Crystal record: Y3ScS8 (P1)

This crystal was modelled from YS2 (C2/m) by replacing 25% of the Y by Sc in an ordered pattern.

We optimised the atoms and lattice with plane-wave r2SCAN in our DFT code. We then ran the hybrid HSE06 (VASP) on the result. For comparison we relaxed it with PBEsol (our DFT code).

Computing times, on virtual CPUs of a shared AMD EPYC server
Method | k-points | One run
r2SCAN (our DFT code) | 6×4×4 | 2.5 min on 1 CPU
PBEsol (our DFT code) | 6×4×4 | 93 s on 1 CPU
HSE06 (VASP) | 3×2×2 | not given
RS-DDH (VASP) | 3×2×2 | not given
One run is the wall time to compute the 12-atom cell from scratch, at fixed geometry with those k-points, plus any analysis of its bands, orbitals and charges, which differs between methods. One run of RS-DDH (VASP) leaves out the run for its permittivity.

The formation energy's elemental references include the S8 molecule.

data_Y3ScS8
_symmetry_space_group_name_H-M 'P1'
_symmetry_Int_Tables_number 1
_cell_length_a 4.859
_cell_length_b 7.687
_cell_length_c 8.372
_cell_angle_alpha 62.7
_cell_angle_beta 73.22
_cell_angle_gamma 80.92
loop_
_atom_site_label
_atom_site_fract_x
_atom_site_fract_y
_atom_site_fract_z
S1 0.776 0.645 0.8489
S2 0.2781 0.137 0.8576
S3 0.221 0.3425 0.1566
S4 0.7135 0.8634 0.1586
S5 0.3196 0.9261 0.5345
S6 0.8162 0.4265 0.5435
S7 0.697 0.0704 0.45
S8 0.1788 0.5894 0.4478
Sc1 0.1582 0.9803 0.2203
Y1 0.6552 0.4771 0.2233
Y2 0.8457 0.0211 0.7803
Y3 0.3408 0.5212 0.7786

Property | r2SCAN | HSE06 | PBEsol
Band gap (eV) | 2.01 | 2.72 | 1.54
Formation energy (eV/atom) | −1.971 | n/a | −1.764
Volume per atom (Å³) | 22.16 | n/a | 21.35
Mean static permittivity | 12.1 | n/a | 13.0

In r2SCAN the gap is indirect; the valence edge is mainly S p; the conduction edge is mainly Y d, Sc d and S p.

At 0 K, r2SCAN finds no imaginary vibration at the zone centre. Its r2SCAN energy of mixing from YS2 and ScS2 in the C2/m structure is +11 meV/atom.